Relaxed structures: SrCaGa2

Films of SrCaGa2 with (010) faces were cut to different thicknesses. Each has the bulk's composition, and bare surfaces. Indices refer to the conventional cell of the ordered crystal (Amm2). The in-plane lattice was held at the bulk's, and all atoms relaxed.

The (010) surface of SrCaGa2 (Amm2), 4.1 Å film, relaxed in PBEsol:
8
Lattice="11.9993 0 0 0 4.4268 0 0 0 15.0506" pbc="T T F"
Sr 5.446 0 6.073
Ca 10.108 2.213 6.37
Ga 8.425 0 7.449
Ga 7.166 2.213 7.451
Ga 2.425 0 7.602
Ga 1.167 2.213 7.599
Ca 4.109 2.213 8.68
Sr 11.446 0 8.978

The (010) surface of SrCaGa2 (Amm2), 6.2 Å film, relaxed in PBEsol:
12
Lattice="11.9993 0 0 0 4.4268 0 0 0 17.1013" pbc="T T F"
Sr 5.976 0 6.389
Ca 9.395 2.213 6.605
Ga 1.248 2.213 7.038
Ga 2.559 0 7.082
Ga 8.541 0 8.551
Sr 11.69 0 8.551
Ca 3.913 2.213 8.551
Ga 6.938 2.213 8.551
Ga 2.559 0 10.019
Ga 1.248 2.213 10.063
Ca 9.395 2.213 10.496
Sr 5.976 0 10.713

The (010) surface of SrCaGa2 (Amm2), 8.2 Å film, relaxed in PBEsol:
16
Lattice="11.9993 0 0 0 4.4268 0 0 0 19.1519" pbc="T T F"
Sr 5.779 0 6.327
Ca 9.782 2.213 6.52
Ga 2.443 0 6.741
Ga 1.139 2.213 6.695
Ga 8.605 0 8.244
Ga 7.094 2.213 8.174
Ca 3.434 2.213 8.681
Sr 0.015 0 8.761
Sr 6.015 0 10.391
Ca 9.434 2.213 10.47
Ga 2.605 0 10.908
Ga 1.094 2.213 10.978
Ga 8.443 0 12.411
Ga 7.139 2.213 12.457
Ca 3.783 2.213 12.631
Sr 11.779 0 12.825
